Relaxed structures: Pt2Ag

One point defect at a time was put into Pt2Ag: Ag vacancy (next to 3 Ag and 9 Pt); Pt-on-Ag antisite (next to 3 Ag and 9 Pt); Ag vacancy (next to 5 Ag and 7 Pt). The perfect cell has 36 atoms. Its lattice was held, and the atoms relaxed.

A neutral Ag vacancy (next to 3 Ag and 9 Pt) in Pt2Ag (P3), 36-atom cell, relaxed in r2SCAN:
{"group": "R3", "cell": {"a": 9.695, "c": 20.93}, "sites": [["Ag", "3a", 0, 0, 0.1101], ["Ag", "3a", 0, 0, 0.7759], ["Ag", "9b", 0.0008, 0.1684, 0.9963], ["Ag", "9b", 0.1652, 0.0003, 0.3312], ["Ag", "9b", 0.1658, 0.4986, 0.3286], ["Pt", "9b", 0.0002, 0.5021, 0.4403], ["Pt", "9b", 0.0003, 0.8344, 0.5513], ["Pt", "9b", 0.0003, 0.6661, 0.0006], ["Pt", "9b", 0.0004, 0.3334, 0.2117], ["Pt", "9b", 0.0008, 0.8301, 0.2214], ["Pt", "9b", 0.0063, 0.5039, 0.1071], ["Pt", "9b", 0.1632, 0.6675, 0.5541], ["Pt", "9b", 0.1681, 0.8282, 0.1073]]}

A neutral Ag vacancy (next to 3 Ag and 9 Pt) in Pt2Ag (P3), 36-atom cell, relaxed in PBEsol:
{"group": "R3", "cell": {"a": 9.632, "c": 20.726}, "sites": [["Ag", "3a", 0, 0, 0.1097], ["Ag", "3a", 0, 0, 0.7755], ["Ag", "9b", 0.0009, 0.1683, 0.9964], ["Ag", "9b", 0.1652, 0.0003, 0.3313], ["Ag", "9b", 0.1658, 0.4986, 0.3288], ["Pt", "9b", 0, 0.3337, 0.8794], ["Pt", "9b", 0.0002, 0.5018, 0.4405], ["Pt", "9b", 0.0002, 0.6661, 0], ["Pt", "9b", 0.0002, 0.8346, 0.5512], ["Pt", "9b", 0.0008, 0.8305, 0.221], ["Pt", "9b", 0.0061, 0.5038, 0.1073], ["Pt", "9b", 0.1637, 0.6675, 0.5537], ["Pt", "9b", 0.1681, 0.8284, 0.1074]]}

A neutral Pt-on-Ag antisite (next to 3 Ag and 9 Pt) in Pt2Ag (P3), 36-atom cell, relaxed in r2SCAN:
{"group": "R3", "cell": {"a": 9.695, "c": 20.93}, "sites": [["Ag", "3a", 0, 0, 0.109], ["Ag", "3a", 0, 0, 0.7758], ["Ag", "9b", 0.0009, 0.1681, 0.996], ["Ag", "9b", 0.1656, 0.4983, 0.3297], ["Ag", "9b", 0.1663, 0.0003, 0.3295], ["Pt", "3a", 0, 0, 0.4457], ["Pt", "9b", 0.0001, 0.8309, 0.5543], ["Pt", "9b", 0.0005, 0.8305, 0.2202], ["Pt", "9b", 0.0005, 0.6678, 0.6659], ["Pt", "9b", 0.0017, 0.3336, 0.8794], ["Pt", "9b", 0.0027, 0.503, 0.107], ["Pt", "9b", 0.164, 0.6671, 0.5537], ["Pt", "9b", 0.1651, 0.8316, 0.7735], ["Pt", "9b", 0.166, 0.83, 0.1068]]}

A neutral Pt-on-Ag antisite (next to 3 Ag and 9 Pt) in Pt2Ag (P3), 36-atom cell, relaxed in PBEsol:
{"group": "R3", "cell": {"a": 9.632, "c": 20.726}, "sites": [["Ag", "3a", 0, 0, 0.1087], ["Ag", "3a", 0, 0, 0.7755], ["Ag", "9b", 0.0008, 0.1679, 0.9961], ["Ag", "9b", 0.1657, 0.4985, 0.3298], ["Ag", "9b", 0.1664, 0.0003, 0.3295], ["Pt", "3a", 0, 0, 0.445], ["Pt", "9b", 0.0001, 0.8312, 0.554], ["Pt", "9b", 0.0004, 0.6676, 0.6654], ["Pt", "9b", 0.0004, 0.8309, 0.2199], ["Pt", "9b", 0.0014, 0.3336, 0.8803], ["Pt", "9b", 0.0024, 0.5027, 0.1072], ["Pt", "9b", 0.1644, 0.6671, 0.5534], ["Pt", "9b", 0.1652, 0.8317, 0.7737], ["Pt", "9b", 0.1661, 0.8304, 0.107]]}

A neutral Ag vacancy (next to 5 Ag and 7 Pt) in Pt2Ag (P3), 36-atom cell, relaxed in r2SCAN:
35
Lattice="-5.5973 0 6.9766 -2.7987 4.8474 -6.9766 -2.7987 -4.8474 -6.9766" pbc="T T T"
Pt -6.989 -0.798 -9.216
Pt -4.202 -0.803 -9.205
Pt -5.6 1.599 -9.215
Pt -5.59 -0.006 -6.981
Ag -6.998 -2.419 -6.888
Ag -4.105 -2.422 -6.876
Ag -8.421 0.038 -6.902
Ag -7.042 2.422 -6.901
Ag -4.201 2.421 -6.893
Pt -9.833 0.842 -4.678
Pt -4.172 -4.049 -4.615
Pt -5.597 -1.589 -4.616
Pt -6.986 0.798 -4.633
Pt -4.224 0.792 -4.621
Pt -2.792 3.279 -4.619
Pt -8.399 -1.605 -4.432
Pt -2.79 -1.617 -4.442
Pt -5.611 3.228 -4.44
Ag -5.617 -3.221 -2.254
Ag -8.399 1.61 -2.303
Ag -2.792 1.62 -2.282
Pt -8.376 -3.23 -2.211
Pt -6.987 -0.825 -2.212
Pt -4.218 -0.804 -2.234
Pt -1.375 -0.791 -2.236
Pt -5.602 1.589 -2.238
Pt -7.015 4.054 -2.237
Pt -8.372 -4.811 -0.006
Pt -5.613 -0.04 -0.008
Ag -8.35 -0.079 0.097
Ag -2.794 -0.01 0.088
Ag -6.988 2.425 0.082
Pt -5.645 -1.599 2.299
Pt -6.97 0.79 2.353
Pt -4.233 0.783 2.363

A neutral Ag vacancy (next to 5 Ag and 7 Pt) in Pt2Ag (P3), 36-atom cell, relaxed in PBEsol:
35
Lattice="-5.5609 0 6.9088 -2.7805 4.8159 -6.9088 -2.7805 -4.8159 -6.9088" pbc="T T T"
Pt -6.946 -0.793 -9.129
Pt -4.174 -0.797 -9.122
Pt -5.565 1.591 -9.129
Pt -5.554 -0.005 -6.902
Ag -6.953 -2.404 -6.824
Ag -4.085 -2.405 -6.815
Ag -8.365 0.035 -6.836
Ag -6.993 2.406 -6.834
Ag -4.173 2.406 -6.829
Pt -4.148 -4.021 -4.566
Pt -5.56 -1.583 -4.565
Pt -9.765 0.835 -4.621
Pt -6.943 0.793 -4.578
Pt -4.192 0.789 -4.571
Pt -2.775 3.252 -4.568
Pt -8.344 -1.596 -4.409
Pt -2.771 -1.608 -4.42
Pt -5.573 3.207 -4.417
Ag -8.344 1.6 -2.272
Ag -2.773 1.61 -2.254
Pt -8.322 -3.208 -2.193
Ag -5.582 -3.2 -2.226
Pt -6.942 -0.82 -2.194
Pt -4.188 -0.799 -2.215
Pt -1.37 -0.788 -2.22
Pt -5.565 1.581 -2.22
Pt -6.969 4.026 -2.22
Pt -8.318 -4.78 0.005
Pt -5.576 -0.04 0.004
Ag -8.298 -0.073 0.091
Ag -2.776 -0.009 0.084
Ag -6.943 2.409 0.079
Pt -5.604 -1.592 2.287
Pt -6.927 0.787 2.337
Pt -4.202 0.781 2.346
